Relaxed structures: AgAlS2

The amount of Se in AgAlS2 was varied, by putting it in place of one S atom (4-fold site) in cells of 36, 16 and 8 atoms. In each cell the atoms and the lattice relaxed.

AgAlS2 (P3m1), relaxed in SCAN+rVV10 (VASP):
{"group": "P3m1", "cell": {"a": 3.499, "c": 6.809}, "sites": [["Ag", "1b", "1/3", "2/3", 0.0016], ["Al", "1a", 0, 0, 0.5368], ["S", "1b", "1/3", "2/3", 0.3549], ["S", "1c", "2/3", "1/3", 0.7417]]}

AgAlS2 (P3m1), relaxed in r2SCAN0 (our DFT code):
{"group": "P3m1", "cell": {"a": 3.507, "c": 6.852}, "sites": [["Ag", "1b", "1/3", "2/3", 0.0021], ["Al", "1a", 0, 0, 0.5369], ["S", "1b", "1/3", "2/3", 0.3567], ["S", "1c", "2/3", "1/3", 0.7392]]}

Se substituting for S (4-fold site) in AgAlS2 (P3m1), 5.56% Se, relaxed in HSE06 (our DFT code):
{"group": "R3m", "cell": {"a": 10.592, "c": 20.628}, "sites": [["Ag", "3a", 0, 0, 0.3339], ["Ag", "3a", 0, 0, 0.6677], ["Ag", "3a", 0, 0, 0.995], ["Ag", "18c", 0.004, 0.3435, 0.6677], ["Al", "9b", 0.1045, 0.5522, 0.8472], ["Al", "9b", 0.1106, 0.2211, 0.5126], ["Al", "9b", 0.1108, 0.5554, 0.5117], ["S", "3a", 0, 0, 0.4524], ["S", "3a", 0, 0, 0.7856], ["S", "9b", 0.221, 0.1105, 0.5807], ["S", "9b", 0.2218, 0.4435, 0.5788], ["S", "9b", 0.2218, 0.4436, 0.9132], ["S", "18c", 0.0006, 0.3349, 0.1193], ["Se", "3a", 0, 0, 0.1163]]}

Se substituting for S (4-fold site) in AgAlS2 (P3m1), 5.56% Se, relaxed in PBEsol (our DFT code):
{"group": "R3m", "cell": {"a": 10.525, "c": 20.346}, "sites": [["Ag", "3a", 0, 0, 0.3315], ["Ag", "3a", 0, 0, 0.666], ["Ag", "3a", 0, 0, 0.9957], ["Ag", "18c", 0.001, 0.3012, 0.0015], ["Al", "9b", 0.1034, 0.5517, 0.85], ["Al", "9b", 0.1082, 0.5541, 0.5087], ["Al", "9b", 0.1085, 0.2169, 0.5126], ["S", "3a", 0, 0, 0.4491], ["S", "3a", 0, 0, 0.7827], ["S", "9b", 0.2198, 0.1099, 0.5833], ["S", "9b", 0.2207, 0.4413, 0.9167], ["S", "9b", 0.2216, 0.1108, 0.9104], ["S", "18c", 0.0029, 0.3353, 0.1179], ["Se", "3a", 0, 0, 0.1182]]}

Se substituting for S (4-fold site) in AgAlS2 (P3m1), 5.56% Se, relaxed in r2SCAN (our DFT code):
{"group": "R3m", "cell": {"a": 10.587, "c": 20.616}, "sites": [["Ag", "3a", 0, 0, 0.3338], ["Ag", "3a", 0, 0, 0.6673], ["Ag", "3a", 0, 0, 0.9955], ["Ag", "18c", 0.0075, 0.3225, 0.0013], ["Al", "9b", 0.1039, 0.5519, 0.8476], ["Al", "9b", 0.11, 0.22, 0.5128], ["Al", "9b", 0.1104, 0.5552, 0.5107], ["S", "3a", 0, 0, 0.4518], ["S", "3a", 0, 0, 0.7847], ["S", "9b", 0.221, 0.1105, 0.5815], ["S", "9b", 0.2217, 0.4434, 0.9137], ["S", "9b", 0.222, 0.444, 0.5786], ["S", "18c", 0.0008, 0.3322, 0.4522], ["Se", "3a", 0, 0, 0.1166]]}

Se substituting for S (4-fold site) in AgAlS2 (P3m1), 5.56% Se, relaxed in r2SCAN+rVV10 (our DFT code):
{"group": "R3m", "cell": {"a": 10.538, "c": 20.55}, "sites": [["Ag", "3a", 0, 0, 0.3339], ["Ag", "3a", 0, 0, 0.6674], ["Ag", "3a", 0, 0, 0.9952], ["Ag", "18c", 0.0077, 0.3255, 0.0011], ["Al", "9b", 0.1041, 0.5521, 0.8474], ["Al", "9b", 0.1102, 0.2205, 0.5129], ["Al", "9b", 0.1106, 0.5553, 0.5109], ["S", "3a", 0, 0, 0.4518], ["S", "3a", 0, 0, 0.7845], ["S", "9b", 0.2213, 0.1107, 0.5819], ["S", "9b", 0.2218, 0.4437, 0.9138], ["S", "9b", 0.2219, 0.4438, 0.579], ["S", "18c", 0.0009, 0.3323, 0.452], ["Se", "3a", 0, 0, 0.116]]}

Se substituting for S (4-fold site) in AgAlS2 (P3m1), 5.56% Se, relaxed in SCAN+rVV10 (VASP):
{"group": "R3m", "cell": {"a": 10.523, "c": 20.502}, "sites": [["Ag", "3a", 0, 0, 0.3337], ["Ag", "3a", 0, 0, 0.6665], ["Ag", "3a", 0, 0, 0.9952], ["Ag", "18c", 0.0052, 0.3538, 0.6684], ["Al", "9b", 0.1031, 0.5515, 0.8468], ["Al", "9b", 0.1099, 0.2199, 0.5136], ["Al", "9b", 0.1108, 0.2217, 0.8439], ["S", "3a", 0, 0, 0.4521], ["S", "3a", 0, 0, 0.7835], ["S", "9b", 0.2218, 0.4436, 0.913], ["S", "9b", 0.2218, 0.1109, 0.5822], ["S", "9b", 0.222, 0.4441, 0.579], ["S", "18c", 0.0011, 0.3359, 0.1187], ["Se", "3a", 0, 0, 0.1159]]}

Se substituting for S (4-fold site) in AgAlS2 (P3m1), 5.56% Se, relaxed in r2SCAN0 (our DFT code):
{"group": "R3m", "cell": {"a": 10.556, "c": 20.603}, "sites": [["Ag", "3a", 0, 0, 0.3341], ["Ag", "3a", 0, 0, 0.6678], ["Ag", "3a", 0, 0, 0.9952], ["Ag", "18c", 0.0033, 0.3418, 0.6677], ["Al", "9b", 0.1049, 0.5524, 0.8471], ["Al", "9b", 0.1107, 0.2214, 0.5125], ["Al", "9b", 0.1108, 0.5554, 0.5117], ["S", "3a", 0, 0, 0.4524], ["S", "3a", 0, 0, 0.7856], ["S", "9b", 0.2212, 0.1106, 0.5806], ["S", "9b", 0.2217, 0.4435, 0.5789], ["S", "9b", 0.2219, 0.4437, 0.9132], ["S", "18c", 0.0006, 0.3349, 0.1192], ["Se", "3a", 0, 0, 0.1161]]}

Se substituting for S (4-fold site) in AgAlS2 (P3m1), 12.5% Se, relaxed in HSE06 (our DFT code):
{"group": "P3m1", "cell": {"a": 7.092, "c": 6.896}, "sites": [["Ag", "1a", 0, 0, 0.9848], ["Ag", "3d", 0.5101, 0.0203, 0.0044], ["Al", "1c", "2/3", "1/3", 0.5347], ["Al", "3d", 0.1707, 0.3413, 0.5411], ["S", "1b", "1/3", "2/3", 0.7438], ["S", "3d", 0.0009, 0.5004, 0.3589], ["S", "3d", 0.336, 0.168, 0.7382], ["Se", "1a", 0, 0, 0.3486]]}

Se substituting for S (4-fold site) in AgAlS2 (P3m1), 12.5% Se, relaxed in PBEsol (our DFT code):
{"group": "P3m1", "cell": {"a": 7.048, "c": 6.794}, "sites": [["Ag", "1a", 0, 0, 0.9824], ["Ag", "3d", 0.5182, 0.0365, 0.0029], ["Al", "1c", "2/3", "1/3", 0.5317], ["Al", "3d", 0.1715, 0.343, 0.5422], ["S", "1b", "1/3", "2/3", 0.7529], ["S", "3d", 0.0016, 0.5008, 0.3545], ["S", "3d", 0.336, 0.168, 0.7425], ["Se", "1a", 0, 0, 0.3468]]}

Se substituting for S (4-fold site) in AgAlS2 (P3m1), 12.5% Se, relaxed in r2SCAN (our DFT code):
{"group": "P3m1", "cell": {"a": 7.09, "c": 6.893}, "sites": [["Ag", "1a", 0, 0, 0.9854], ["Ag", "3d", 0.5158, 0.0316, 0.0052], ["Al", "1c", "2/3", "1/3", 0.5331], ["Al", "3d", 0.1712, 0.3423, 0.5412], ["S", "1b", "1/3", "2/3", 0.7458], ["S", "3d", 0.0011, 0.5005, 0.3575], ["S", "3d", 0.3358, 0.1679, 0.7387], ["Se", "1a", 0, 0, 0.3483]]}

Se substituting for S (4-fold site) in AgAlS2 (P3m1), 12.5% Se, relaxed in r2SCAN+rVV10 (our DFT code):
{"group": "P3m1", "cell": {"a": 7.056, "c": 6.87}, "sites": [["Ag", "1a", 0, 0, 0.9851], ["Ag", "3d", 0.5144, 0.0288, 0.0048], ["Al", "1c", "2/3", "1/3", 0.5328], ["Al", "3d", 0.171, 0.3419, 0.5414], ["S", "1b", "1/3", "2/3", 0.7478], ["S", "3d", 0.0014, 0.5007, 0.3568], ["S", "3d", 0.3358, 0.1679, 0.7394], ["Se", "1a", 0, 0, 0.3473]]}

Se substituting for S (4-fold site) in AgAlS2 (P3m1), 12.5% Se, relaxed in SCAN+rVV10 (VASP):
{"group": "P3m1", "cell": {"a": 7.043, "c": 6.852}, "sites": [["Ag", "1a", 0, 0, 0.9855], ["Ag", "3d", 0.5091, 0.0182, 0.0046], ["Al", "1c", "2/3", "1/3", 0.5333], ["Al", "3d", 0.1705, 0.341, 0.5411], ["S", "1b", "1/3", "2/3", 0.747], ["S", "3d", 0.0014, 0.5007, 0.3567], ["S", "3d", 0.3362, 0.1681, 0.7401], ["Se", "1a", 0, 0, 0.3468]]}

Se substituting for S (4-fold site) in AgAlS2 (P3m1), 12.5% Se, relaxed in r2SCAN0 (our DFT code):
{"group": "P3m1", "cell": {"a": 7.065, "c": 6.889}, "sites": [["Ag", "1a", 0, 0, 0.9853], ["Ag", "3d", 0.5087, 0.0175, 0.0047], ["Al", "1c", "2/3", "1/3", 0.5349], ["Al", "3d", 0.1704, 0.3408, 0.5408], ["S", "1b", "1/3", "2/3", 0.7439], ["S", "3d", 0.0009, 0.5005, 0.359], ["S", "3d", 0.3358, 0.1679, 0.7381], ["Se", "1a", 0, 0, 0.348]]}

Se substituting for S (4-fold site) in AgAlS2 (P3m1), 25% Se, relaxed in HSE06 (our DFT code):
8
Lattice="3.5713 0 0 -1.7856 -3.0928 0 0 0 -13.8575" pbc="T T T"
Ag 0 0 -13.771
S 0 -2.062 -12
Al 1.786 -1.031 -10.622
S 0 0 -9.404
Ag 0 0 -6.966
S 0 -2.062 -5.192
Al 1.786 -1.031 -3.819
Se 0 0 -2.455

Se substituting for S (4-fold site) in AgAlS2 (P3m1), 25% Se, relaxed in PBEsol (our DFT code):
8
Lattice="3.5487 0 0 -1.7743 -3.0732 0 0 0 -13.64" pbc="T T T"
Ag 0 0 -13.53
S 0 -2.049 -11.853
Al 1.774 -1.024 -10.455
S 0 0 -9.231
Ag 0 0 -6.84
S 0 -2.049 -5.156
Al 1.774 -1.024 -3.763
Se 0 0 -2.392

Se substituting for S (4-fold site) in AgAlS2 (P3m1), 25% Se, relaxed in r2SCAN (our DFT code):
8
Lattice="3.5695 0 0 -1.7848 -3.0913 0 0 0 -13.8423" pbc="T T T"
Ag 0 0 -13.755
S 0 -2.061 -11.997
Al 1.785 -1.03 -10.609
S 0 0 -9.386
Ag 0 0 -6.959
S 0 -2.061 -5.195
Al 1.785 -1.03 -3.813
Se 0 0 -2.445

Se substituting for S (4-fold site) in AgAlS2 (P3m1), 25% Se, relaxed in WC (ABINIT):
8
Lattice="3.5543 0 0 -1.7772 -3.0781 0 0 0 -13.6733" pbc="T T T"
Ag 0 0 -13.564
S 0 -2.052 -11.879
Al 1.777 -1.026 -10.479
S 0 0 -9.255
Ag 0 0 -6.858
S 0 -2.052 -5.168
Al 1.777 -1.026 -3.773
Se 0 0 -2.4

Se substituting for S (4-fold site) in AgAlS2 (P3m1), 25% Se, relaxed in r2SCAN+rVV10 (our DFT code):
8
Lattice="3.5527 0 0 -1.7764 -3.0768 0 0 0 -13.7983" pbc="T T T"
Ag 0 0 -13.711
S 0 -2.051 -11.965
Al 1.776 -1.026 -10.576
S 0 0 -9.351
Ag 0 0 -6.936
S 0 -2.051 -5.184
Al 1.776 -1.026 -3.801
Se 0 0 -2.431

Se substituting for S (4-fold site) in AgAlS2 (P3m1), 25% Se, relaxed in SCAN+rVV10 (VASP):
8
Lattice="3.5481 0 0 -1.774 -3.0727 0 0 0 -13.7697" pbc="T T T"
Ag 0 0 -13.686
S 0 -2.048 -11.937
Al 1.774 -1.024 -10.55
S 0 0 -9.327
Ag 0 0 -6.922
S 0 -2.048 -5.176
Al 1.774 -1.024 -3.796
Se 0 0 -2.428

Se substituting for S (4-fold site) in AgAlS2 (P3m1), 25% Se, relaxed in r2SCAN0 (our DFT code):
8
Lattice="3.5579 0 0 -1.7789 -3.0812 0 0 0 -13.8407" pbc="T T T"
Ag 0 0 -13.759
S 0 -2.054 -11.987
Al 1.779 -1.027 -10.61
S 0 0 -9.392
Ag 0 0 -6.959
S 0 -2.054 -5.183
Al 1.779 -1.027 -3.811
Se 0 0 -2.451
